Relaxed structures: AlInGa2S6

One point defect at a time was put into AlInGa2S6: S vacancy (site 2 of 2); In interstitial. The perfect cell has 30 atoms. Its lattice was held, and the atoms relaxed.

A neutral S vacancy (site 2 of 2) in AlInGa2S6 (R3), 30-atom cell, relaxed in LDA (VASP):
29
Lattice="3.0847 5.3428 0 3.0847 -5.3428 0 0 0 -16.6528" pbc="T T T"
Ga 3.141 -1.86 -16.357
S 3.951 0.096 -15.345
S 1.355 1.838 -15.318
S 4.131 3.193 -15.335
In 0.075 -0.065 -14.308
Ga 3.175 1.739 -13.405
S 2.255 -3.669 -12.489
S 2.027 -0.077 -12.501
S 2.193 3.638 -12.458
Al 3.204 -1.806 -11.264
Ga 0.101 0.032 -10.872
S 4.222 -0.301 -9.762
S 1.392 -1.573 -9.741
S 3.899 -3.479 -9.645
In 3.189 1.824 -9.081
Ga 2.587 -1.132 -7.311
S 2.065 3.512 -6.98
S 4.744 1.7 -6.933
Al 5.795 -0.032 -5.722
Ga 3.028 2.026 -5.371
S 0.981 1.457 -4.424
S 3.879 3.805 -4.217
S 4.219 0.199 -4.1
In 3.114 -1.864 -3.233
Ga 3.093 5.241 -2.29
S 2.158 -3.496 -1.398
S 5.024 -1.904 -1.397
S 2.152 -0.18 -1.371
Al 3.119 1.692 -0.263

A neutral In interstitial in AlInGa2S6 (R3), 30-atom cell, relaxed in LDA (VASP):
31
Lattice="3.0847 5.3428 0 3.0847 -5.3428 0 0 0 -16.6528" pbc="T T T"
Al 3.085 1.781 -16.499
Ga 3.085 -1.781 -16.289
S 3.833 0.096 -15.088
S 1.252 1.976 -15.088
S 4.17 3.271 -15.088
In 0 0 -14.26
Ga 3.085 1.781 -13.281
S 2.14 -3.68 -12.393
S 5.202 -1.65 -12.393
S 1.912 -0.013 -12.393
Al 3.085 -1.781 -11.374
Ga 0 0 -10.829
S 3.859 -3.383 -9.778
S 1.31 -1.65 -9.778
S 4.086 -0.309 -9.778
In 3.085 1.781 -8.981
Ga 3.085 -1.781 -7.969
S 2.011 0.112 -7.102
S 5.066 1.685 -7.102
S 2.177 3.545 -7.102
Al 0 0 -5.874
Ga 3.085 1.781 -5.786
S 4.259 0.1 -4.359
S 1.042 1.604 -4.359
S 3.953 3.639 -4.359
In 3.085 -1.781 -3.067
In 3.085 1.781 -2.78
Ga 0 0 -2.498
S 2.071 -3.503 -1.189
S 5.084 -1.798 -1.189
S 2.1 -0.041 -1.189
